Crystal record: In2PbI5Cl (P1)

This crystal was derived from In2PbBr6 (R3) by replacing Br by I, then replacing 16.7% of the I by Cl in an ordered pattern.

Structure relaxed by PBEsol in our DFT code. Also run on that structure: the hybrid HSE06 (VASP). Relaxed separately: r2SCAN (our DFT code).

Computing times, on virtual CPUs of a shared AMD EPYC server
Method | k-points | One run
PBEsol (our DFT code) | 4×4×4 | 1.7 min on 1 CPU
r2SCAN (our DFT code) | 4×4×4 | 98 s on 1 CPU
HSE06 (VASP) | 2×2×2 | not given
One run is the wall time to compute the 9-atom cell from scratch, at fixed geometry with those k-points, plus any analysis of its bands, orbitals and charges, which differs between methods.

Spin-orbit coupling is left out of the properties listed below, though the crystal holds I and Pb. The formation energy's elemental references include the I2 molecule.

Property | PBEsol | HSE06 | r2SCAN
Band gap (eV) | 1.01 | 1.73 | 1.47
Formation energy (eV/atom) | −0.748 | n/a | −0.853
Volume per atom (Å³) | 38.70 | n/a | 41.04
Bulk modulus (GPa) | 11 | n/a | 10

In PBEsol the gap is indirect; the valence edge is mainly I p and In s; the conduction edge is mainly I p and In s.

At 0 K, PBEsol finds no imaginary vibration at the zone centre, though r2SCAN finds a vibration that is very soft or unstable. Its PBEsol energy of mixing from In2PbI6 and In2PbCl6 in the R3 structure is +11 meV/atom.

data_In2PbI5Cl
_symmetry_space_group_name_H-M 'P1'
_symmetry_Int_Tables_number 1
_cell_length_a 7.638
_cell_length_b 7.766
_cell_length_c 7.819
_cell_angle_alpha 93.45
_cell_angle_beta 118.32
_cell_angle_gamma 115.32
loop_
_atom_site_label
_atom_site_fract_x
_atom_site_fract_y
_atom_site_fract_z
Cl1 0.7324 0.1986 0.0297
I1 0.1349 0.1648 0.6864
I2 0.4995 0.151 0.4461
I3 0.7149 0.693 0.1559
I4 0.5343 0.6862 0.5834
I5 0.1063 0.6672 0.9563
In1 0.615 0.4096 0.8111
In2 0.9828 0.4889 0.4797
Pb1 0.9883 0.0033 0.0055